Relaxed structures: CuBSe2

In CuBSe2, one Cu atom in 8 was replaced by Fe, Ga or Sn. All runs used one cell of 32 atoms, in which the atoms and the lattice relaxed.

Fe substituting for Cu in CuBSe2 (I-42d), 1 in 8, spin-polarized, relaxed in r2SCAN:
{"group": "I-4", "cell": {"a": 7.483, "c": 19.368}, "sites": [["B", "4e", 0, 0, 0.2503], ["B", "4f", 0, 0.5, 0.0003], ["B", "8g", 0.2491, 0.2491, 0.1256], ["Cu", "2a", 0, 0, 0], ["Cu", "2c", 0, 0.5, 0.25], ["Cu", "2d", 0, 0.5, 0.75], ["Cu", "8g", 0.2496, 0.2497, 0.3753], ["Fe", "2b", 0, 0, 0.5], ["Se", "8g", 0.0225, 0.7736, 0.8123], ["Se", "8g", 0.0233, 0.2731, 0.0625], ["Se", "8g", 0.0234, 0.7729, 0.3125], ["Se", "8g", 0.024, 0.2736, 0.5628]]}

Fe substituting for Cu in CuBSe2 (I-42d), 1 in 8, spin-polarized, relaxed in PBEsol:
{"group": "I-4", "cell": {"a": 7.404, "c": 19.321}, "sites": [["B", "4e", 0, 0, 0.2501], ["B", "4f", 0, 0.5, 0.0005], ["B", "8g", 0.2495, 0.2495, 0.1256], ["Cu", "2a", 0, 0, 0], ["Cu", "2c", 0, 0.5, 0.25], ["Cu", "2d", 0, 0.5, 0.75], ["Cu", "8g", 0.2488, 0.751, 0.6243], ["Fe", "2b", 0, 0, 0.5], ["Se", "8g", 0.0214, 0.7724, 0.8126], ["Se", "8g", 0.0225, 0.7722, 0.3123], ["Se", "8g", 0.0226, 0.2723, 0.0626], ["Se", "8g", 0.0234, 0.2709, 0.5621]]}

Fe substituting for Cu in CuBSe2 (I-42d), 1 in 8, spin-polarized, relaxed in r2SCAN+rVV10:
{"group": "I-4", "cell": {"a": 7.455, "c": 19.301}, "sites": [["B", "4e", 0, 0, 0.2503], ["B", "4f", 0, 0.5, 0.0003], ["B", "8g", 0.249, 0.2491, 0.1256], ["Cu", "2a", 0, 0, 0], ["Cu", "2c", 0, 0.5, 0.25], ["Cu", "2d", 0, 0.5, 0.75], ["Cu", "8g", 0.2496, 0.2496, 0.3753], ["Fe", "2b", 0, 0, 0.5], ["Se", "8g", 0.0221, 0.7733, 0.8123], ["Se", "8g", 0.023, 0.2728, 0.0625], ["Se", "8g", 0.0231, 0.7726, 0.3125], ["Se", "8g", 0.0238, 0.2734, 0.5628]]}

Ga substituting for Cu in CuBSe2 (I-42d), 1 in 8, spin-polarized, relaxed in r2SCAN:
{"group": "I-4", "cell": {"a": 7.641, "c": 19.098}, "sites": [["B", "4e", 0, 0, 0.2521], ["B", "4f", 0, 0.5, 0.5024], ["B", "8g", 0.2457, 0.7543, 0.8734], ["Cu", "2a", 0, 0, 0], ["Cu", "2c", 0, 0.5, 0.25], ["Cu", "2d", 0, 0.5, 0.75], ["Cu", "8g", 0.2435, 0.7499, 0.1261], ["Ga", "2b", 0, 0, 0.5], ["Se", "8g", 0.0234, 0.7777, 0.8103], ["Se", "8g", 0.0246, 0.2743, 0.0612], ["Se", "8g", 0.0253, 0.773, 0.3134], ["Se", "8g", 0.0262, 0.293, 0.5705]]}

Ga substituting for Cu in CuBSe2 (I-42d), 1 in 8, spin-polarized, relaxed in PBEsol:
{"group": "I-4", "cell": {"a": 7.554, "c": 19.045}, "sites": [["B", "4e", 0, 0, 0.2519], ["B", "4f", 0, 0.5, 0.5014], ["B", "8g", 0.2457, 0.2458, 0.1266], ["Cu", "2a", 0, 0, 0], ["Cu", "2c", 0, 0.5, 0.25], ["Cu", "2d", 0, 0.5, 0.75], ["Cu", "8g", 0.2441, 0.7493, 0.126], ["Ga", "2b", 0, 0, 0.5], ["Se", "8g", 0.0219, 0.7761, 0.8106], ["Se", "8g", 0.0235, 0.273, 0.0614], ["Se", "8g", 0.0244, 0.772, 0.3132], ["Se", "8g", 0.0246, 0.2918, 0.5699]]}

Ga substituting for Cu in CuBSe2 (I-42d), 1 in 8, spin-polarized, relaxed in r2SCAN+rVV10:
{"group": "I-4", "cell": {"a": 7.614, "c": 19.011}, "sites": [["B", "4e", 0, 0, 0.2521], ["B", "4f", 0, 0.5, 0.5024], ["B", "8g", 0.2456, 0.7542, 0.8734], ["Cu", "2a", 0, 0, 0], ["Cu", "2c", 0, 0.5, 0.25], ["Cu", "2d", 0, 0.5, 0.75], ["Cu", "8g", 0.2435, 0.7498, 0.126], ["Ga", "2b", 0, 0, 0.5], ["Se", "8g", 0.023, 0.7774, 0.8103], ["Se", "8g", 0.0244, 0.2741, 0.0611], ["Se", "8g", 0.0251, 0.7728, 0.3134], ["Se", "8g", 0.0258, 0.2928, 0.5706]]}

Sn substituting for Cu in CuBSe2 (I-42d), 1 in 8, relaxed in r2SCAN:
32
Lattice="5.4754 -5.4045 -0.1198 5.4064 5.3354 -0.0404 -5.5831 0.1051 9.6618" pbc="T T T"
Cu 5.273 -0.183 0.079
Se 7.493 -1.173 0.652
Se 3.896 -4.004 1.117
Se 1.639 -1.378 1.154
Se 3.807 1.303 1.214
Sn 5.345 -1.911 2.2
B 8.282 -0.095 2.216
Cu 5.451 2.685 2.347
B 2.606 0.009 2.411
Se 6.678 0.893 3.412
Se 1.17 1.092 3.483
Se 4.016 4.186 3.568
Se 3.605 -0.906 3.987
Cu 2.539 2.644 4.726
Cu 2.457 -2.919 4.827
B -0.079 -0.026 4.782
B 5.319 -0.014 4.8
Se 1.012 -1.328 6.014
Se -1.153 1.342 5.971
Se 4.256 1.392 5.978
Se 1.01 4.034 5.993
B -0.103 -2.613 7.207
Cu -2.834 0.129 7.183
Cu 2.636 0.068 7.182
B -0.052 2.696 7.172
Se 4.076 -1.654 8.205
Se 1.28 -3.742 8.342
Se -1.52 -1.559 8.351
Se 1.199 1.577 8.406
B 2.545 2.704 9.536
B -2.727 2.689 9.569
Cu -0.183 5.422 9.607

Sn substituting for Cu in CuBSe2 (I-42d), 1 in 8, relaxed in PBEsol:
32
Lattice="5.4026 -5.344 -0.1192 5.3419 5.2833 -0.0453 -5.5169 0.0953 9.6383" pbc="T T T"
Cu 5.234 -0.131 0.039
Se 7.397 -1.131 0.626
Se 3.86 -3.959 1.127
Se 1.608 -1.362 1.146
Se 3.77 1.293 1.211
Sn 5.284 -1.856 2.212
B 8.164 -0.088 2.222
Cu 5.385 2.667 2.337
B 2.58 0.001 2.396
Se 6.584 0.885 3.391
Se 1.139 1.086 3.459
Se 3.962 4.123 3.56
Se 3.524 -0.896 4.004
Cu 2.499 2.603 4.702
Cu 2.418 -2.908 4.819
B -0.078 -0.037 4.767
B 5.249 -0.023 4.781
Se 1.013 -1.324 6
Se -1.144 1.317 5.958
Se 4.188 1.379 5.955
Se 1.016 3.985 5.971
B -0.047 2.664 7.146
B -0.11 -2.586 7.195
Cu -2.8 0.121 7.168
Cu 2.611 0.059 7.161
Se 4.018 -1.631 8.184
Se 1.25 -3.723 8.319
Se -1.503 -1.534 8.344
Se 1.188 1.542 8.378
Cu 5.208 0.017 9.465
B -2.705 2.649 9.539
B 2.516 2.671 9.518

Sn substituting for Cu in CuBSe2 (I-42d), 1 in 8, relaxed in r2SCAN+rVV10:
32
Lattice="5.4551 -5.3841 -0.1232 5.3838 5.3128 -0.042 -5.5661 0.1078 9.6242" pbc="T T T"
Cu 5.259 -0.172 0.066
Se 7.461 -1.169 0.638
Se 3.887 -3.987 1.116
Se 1.63 -1.372 1.145
Se 3.795 1.297 1.209
Sn 5.328 -1.898 2.195
B 8.244 -0.098 2.206
Cu 5.429 2.677 2.337
B 2.596 0.006 2.398
Se 6.647 0.886 3.389
Se 1.16 1.091 3.46
Se 3.996 4.161 3.554
Se 3.58 -0.908 3.976
Cu 2.525 2.628 4.706
Cu 2.438 -2.913 4.807
B -0.081 -0.026 4.76
B 5.295 -0.017 4.777
Se -1.153 1.339 5.943
Se 4.234 1.389 5.95
Se 1.01 -1.321 5.99
Se 1.009 4.018 5.968
B -0.053 2.687 7.14
B -0.106 -2.598 7.179
Cu -2.826 0.136 7.154
Cu 2.626 0.072 7.152
Se 4.057 -1.645 8.166
Se 1.269 -3.73 8.307
Se -1.519 -1.546 8.318
Se 1.189 1.566 8.372
Cu 5.259 0.02 9.448
B -2.722 2.678 9.528
B 2.531 2.694 9.498
